Crystal record: MgSn4SeTe4 (I4mm)

This crystal was modelled from PbSn4SeTe4 (I4mm; itself made from PbSn4Te5 by substitution) by replacing Pb by Mg.

Method
PBE: plane-wave DFT, gave the structure
PET-MAD-S 1.6: machine-learned potential, relaxed for itself

Computing times, on virtual CPUs of a shared Intel Xeon (Granite Rapids) server
Method | k-points | One run
PBE | 7×7×7 | 6.1 min on 1 CPU
PET-MAD-S 1.6 | n/a | under 1 s on 1 CPU
One run is the wall time to compute the 10-atom cell from scratch, at fixed geometry with those k-points, plus any analysis of its bands, orbitals and charges, which differs between methods.

Spin-orbit coupling is left out of the properties listed below, though the crystal holds Te.

Properties
Band gap (eV): PBE gives 0.06
Formation energy (eV/atom): PBE gives −0.400, PET-MAD-S 1.6 gives −0.431
Volume per atom (Å³): PBE gives 30.88, PET-MAD-S 1.6 gives 30.50

The PBE gap is so narrow that the bands may be crossed or inverted.

Stability
At 0 K, PET-MAD-S 1.6 finds it unstable, with imaginary vibration at the zone centre (down to 70i cm⁻¹).

Structure
{"space_group": "I4mm (No. 107)", "abc_angstrom": [4.448, 4.448, 31.207], "angles": [90, 90, 90], "sites": [["Se", "2a", 0, 0, 0.7005], ["Sn", "2a", 0, 0, 0.4029], ["Sn", "2a", 0, 0, 0.7947], ["Sn", "2a", 0, 0, 0.1997], ["Sn", "2a", 0, 0, 0.6009], ["Te", "2a", 0, 0, 0.0954], ["Te", "2a", 0, 0, 0.5019], ["Te", "2a", 0, 0, 0.9044], ["Te", "2a", 0, 0, 0.3002], ["Mg", "2a", 0, 0, 0.9994]]}

Mg has 6 Te at 2.96 to 3.15 Å.